Relaxed structures: Ta5Si3

In Ta5Si3, one Si atom in 12 (site 1 of 3) was replaced by Co or Sn. All runs used one cell of 32 atoms, in which the atoms and the lattice relaxed.

Ta5Si3 (Fmmm), relaxed in HSE12s:
{"group": "Fmmm", "cell": {"a": 9.207, "b": 9.213, "c": 11.852}, "sites": [["Si", "8f", 0.25, 0.25, 0.25], ["Si", "8g", 0.13, 0, 0], ["Si", "8h", 0, 0.1296, 0.5], ["Ta", "8e", 0.25, 0.25, 0], ["Ta", "16m", 0, 0.1646, 0.1497], ["Ta", "16n", 0.1654, 0, 0.35]]}

Co substituting for Si (site 1 of 3) in Ta5Si3 (Fmmm), 1 in 12, relaxed in r2SCAN:
{"group": "C222", "cell": {"a": 9.224, "b": 11.848, "c": 9.231}, "sites": [["Co", "2c", 0, 0.5, 0.5], ["Si", "2a", 0, 0, 0], ["Si", "2b", 0, 0.5, 0], ["Si", "2d", 0, 0, 0.5], ["Si", "4k", 0.25, 0.25, 0.1218], ["Si", "4k", 0.25, 0.25, 0.3806], ["Si", "8l", 0.1205, 0.2493, 0.7493], ["Ta", "4g", 0, 0.2493, 0], ["Ta", "4h", 0, 0.2501, 0.5], ["Ta", "8l", 0.084, 0.4006, 0.2525], ["Ta", "8l", 0.0854, 0.0998, 0.251], ["Ta", "8l", 0.247, 0.4009, 0.5844], ["Ta", "8l", 0.2493, 0.3997, 0.9151]]}

Co substituting for Si (site 1 of 3) in Ta5Si3 (Fmmm), 1 in 12, relaxed in PBEsol:
{"group": "C222", "cell": {"a": 9.192, "b": 11.794, "c": 9.199}, "sites": [["Co", "2c", 0, 0.5, 0.5], ["Si", "2a", 0, 0, 0], ["Si", "2b", 0, 0.5, 0], ["Si", "2d", 0, 0, 0.5], ["Si", "4k", 0.25, 0.25, 0.1212], ["Si", "4k", 0.25, 0.25, 0.3813], ["Si", "8l", 0.1198, 0.2493, 0.7493], ["Ta", "4g", 0, 0.249, 0], ["Ta", "4h", 0, 0.2511, 0.5], ["Ta", "8l", 0.0846, 0.4011, 0.2526], ["Ta", "8l", 0.0859, 0.0994, 0.2511], ["Ta", "8l", 0.247, 0.4014, 0.585], ["Ta", "8l", 0.2492, 0.4001, 0.9146]]}

Co substituting for Si (site 1 of 3) in Ta5Si3 (Fmmm), 1 in 12, relaxed in HSE06:
{"group": "C222", "cell": {"a": 9.208, "b": 11.862, "c": 9.216}, "sites": [["Co", "2c", 0, 0.5, 0.5], ["Si", "2a", 0, 0, 0], ["Si", "2b", 0, 0.5, 0], ["Si", "2d", 0, 0, 0.5], ["Si", "4k", 0.25, 0.25, 0.1218], ["Si", "4k", 0.25, 0.25, 0.3809], ["Si", "8l", 0.1205, 0.2494, 0.7495], ["Ta", "4g", 0, 0.2498, 0], ["Ta", "4h", 0, 0.2478, 0.5], ["Ta", "8l", 0.0844, 0.401, 0.2527], ["Ta", "8l", 0.0852, 0.0998, 0.2509], ["Ta", "8l", 0.2463, 0.4013, 0.5845], ["Ta", "8l", 0.2494, 0.4, 0.9154]]}

Co substituting for Si (site 1 of 3) in Ta5Si3 (Fmmm), 1 in 12, relaxed in HSE12s:
{"group": "C222", "cell": {"a": 9.203, "b": 11.873, "c": 9.202}, "sites": [["Co", "2c", 0, 0.5, 0.5], ["Si", "2a", 0, 0, 0], ["Si", "2b", 0, 0.5, 0], ["Si", "2d", 0, 0, 0.5], ["Si", "4k", 0.25, 0.25, 0.1217], ["Si", "4k", 0.25, 0.25, 0.3807], ["Si", "8l", 0.1207, 0.2495, 0.7495], ["Ta", "4g", 0, 0.2501, 0], ["Ta", "4h", 0, 0.2453, 0.5], ["Ta", "8l", 0.0843, 0.4007, 0.2525], ["Ta", "8l", 0.0851, 0.1001, 0.2505], ["Ta", "8l", 0.2469, 0.401, 0.5844], ["Ta", "8l", 0.2495, 0.3999, 0.9158]]}

Sn substituting for Si (site 1 of 3) in Ta5Si3 (Fmmm), 1 in 12, relaxed in r2SCAN:
{"group": "C222", "cell": {"a": 9.289, "b": 11.893, "c": 9.298}, "sites": [["Si", "2a", 0, 0, 0], ["Si", "2b", 0, 0.5, 0], ["Si", "2d", 0, 0, 0.5], ["Si", "4k", 0.25, 0.25, 0.1184], ["Si", "4k", 0.25, 0.25, 0.3781], ["Si", "8l", 0.1198, 0.2516, 0.7509], ["Sn", "2c", 0, 0.5, 0.5], ["Ta", "4g", 0, 0.2492, 0], ["Ta", "4h", 0, 0.2478, 0.5], ["Ta", "8l", 0.0844, 0.1001, 0.2486], ["Ta", "8l", 0.0865, 0.3977, 0.2404], ["Ta", "8l", 0.2403, 0.1029, 0.5871], ["Ta", "8l", 0.2486, 0.1002, 0.9145]]}

Sn substituting for Si (site 1 of 3) in Ta5Si3 (Fmmm), 1 in 12, relaxed in PBEsol:
{"group": "C222", "cell": {"a": 9.254, "b": 11.843, "c": 9.264}, "sites": [["Si", "2a", 0, 0, 0], ["Si", "2b", 0, 0.5, 0], ["Si", "2d", 0, 0, 0.5], ["Si", "4k", 0.25, 0.25, 0.1178], ["Si", "4k", 0.25, 0.25, 0.3788], ["Si", "8l", 0.1192, 0.2517, 0.7509], ["Sn", "2c", 0, 0.5, 0.5], ["Ta", "4g", 0, 0.2493, 0], ["Ta", "4h", 0, 0.248, 0.5], ["Ta", "8l", 0.0848, 0.0997, 0.2487], ["Ta", "8l", 0.0871, 0.3982, 0.2404], ["Ta", "8l", 0.2403, 0.1023, 0.5875], ["Ta", "8l", 0.2486, 0.0998, 0.9141]]}

Sn substituting for Si (site 1 of 3) in Ta5Si3 (Fmmm), 1 in 12, relaxed in HSE06:
{"group": "C222", "cell": {"a": 9.278, "b": 11.892, "c": 9.286}, "sites": [["Si", "2a", 0, 0, 0], ["Si", "2b", 0, 0.5, 0], ["Si", "2d", 0, 0, 0.5], ["Si", "4k", 0.25, 0.25, 0.1183], ["Si", "4k", 0.25, 0.25, 0.3784], ["Si", "8l", 0.1195, 0.2515, 0.751], ["Sn", "2c", 0, 0.5, 0.5], ["Ta", "4g", 0, 0.2492, 0], ["Ta", "4h", 0, 0.2479, 0.5], ["Ta", "8l", 0.0845, 0.0999, 0.2485], ["Ta", "8l", 0.0864, 0.3977, 0.2406], ["Ta", "8l", 0.2405, 0.1028, 0.5872], ["Ta", "8l", 0.2485, 0.1001, 0.9143]]}

Sn substituting for Si (site 1 of 3) in Ta5Si3 (Fmmm), 1 in 12, relaxed in HSE12s:
{"group": "C222", "cell": {"a": 9.269, "b": 11.883, "c": 9.277}, "sites": [["Si", "2a", 0, 0, 0], ["Si", "2b", 0, 0.5, 0], ["Si", "2d", 0, 0, 0.5], ["Si", "4k", 0.25, 0.25, 0.1184], ["Si", "4k", 0.25, 0.25, 0.3782], ["Si", "8l", 0.1196, 0.2515, 0.751], ["Sn", "2c", 0, 0.5, 0.5], ["Ta", "4g", 0, 0.2492, 0], ["Ta", "4h", 0, 0.2479, 0.5], ["Ta", "8l", 0.0844, 0.1, 0.2486], ["Ta", "8l", 0.0863, 0.3976, 0.2406], ["Ta", "8l", 0.2406, 0.1029, 0.5871], ["Ta", "8l", 0.2486, 0.1002, 0.9144]]}
